Relaxed structures: Sr2Ti2As2OF2

The amount of Mn in Sr2Ti2As2OF2 was varied, by putting it in place of one Ti atom in cells of 36 and 18 atoms. In each cell the atoms and the lattice relaxed.

Sr2Ti2As2OF2 (I4/mmm), relaxed in PBEsol:
{"group": "I4/mmm", "cell": {"a": 4.004, "c": 19.334}, "sites": [["As", "4e", 0, 0, 0.4076], ["F", "4d", 0, 0.5, 0.25], ["O", "2a", 0, 0, 0], ["Sr", "4e", 0, 0, 0.177], ["Ti", "4c", 0, 0.5, 0]]}

Mn substituting for Ti in Sr2Ti2As2OF2 (I4/mmm), 12.5% Mn, spin-polarized, relaxed in PBEsol:
36
Lattice="-7.9927 -0.0002 -0.0001 0.0002 7.9743 -0.0001 1.9981 1.9937 -9.6665" pbc="T T T"
O -1.998 1.995 -9.663
O 1.998 9.928 -9.663
As -3.999 3.989 -7.9
As 0.002 3.989 -7.901
As -3.997 7.973 -7.876
As 0.001 7.973 -7.877
Sr -5.997 1.994 -6.258
Sr -1.996 2 -6.251
Sr -5.995 5.98 -6.253
Sr -1.998 5.974 -6.246
F -3.997 1.995 -4.842
F 0.001 1.995 -4.834
F -5.995 3.985 -4.832
F -1.998 3.985 -4.825
F -3.997 5.979 -4.834
F 0.001 5.979 -4.836
F -5.995 7.976 -4.831
F -1.997 7.976 -4.833
Sr -3.998 3.981 -3.416
Sr 0.002 3.987 -3.409
Sr -3.997 7.981 -3.421
Sr 0 7.975 -3.414
As -5.997 1.992 -1.766
As -1.996 1.992 -1.766
As -5.996 5.982 -1.79
As -1.997 5.982 -1.79
Ti -3.996 1.993 0
Ti 0 1.994 0
O -3.996 3.986 -0.003
O 0 4.028 -0.004
Ti -6.018 4.057 0
Ti -1.974 4.057 -0.001
Ti -3.996 5.981 0
Mn 0 5.981 0
Ti -6.018 7.904 0.001
Ti -1.974 7.904 0

Mn substituting for Ti in Sr2Ti2As2OF2 (I4/mmm), 25% Mn, spin-polarized, relaxed in PBEsol:
{"group": "C2/m", "cell": {"a": 5.638, "b": 19.272, "c": 5.638, "beta": 90.04}, "sites": [["As", "8j", 0.2495, 0.0912, 0.7505], ["F", "4g", 0, 0.2504, 0], ["F", "4h", 0, 0.2501, 0.5], ["Mn", "2a", 0, 0, 0], ["O", "4i", 0.247, 0, 0.2469], ["Sr", "8j", 0.2491, 0.1762, 0.2495], ["Ti", "2b", 0, 0.5, 0], ["Ti", "2c", 0, 0, 0.5], ["Ti", "2d", 0, 0.5, 0.5]]}
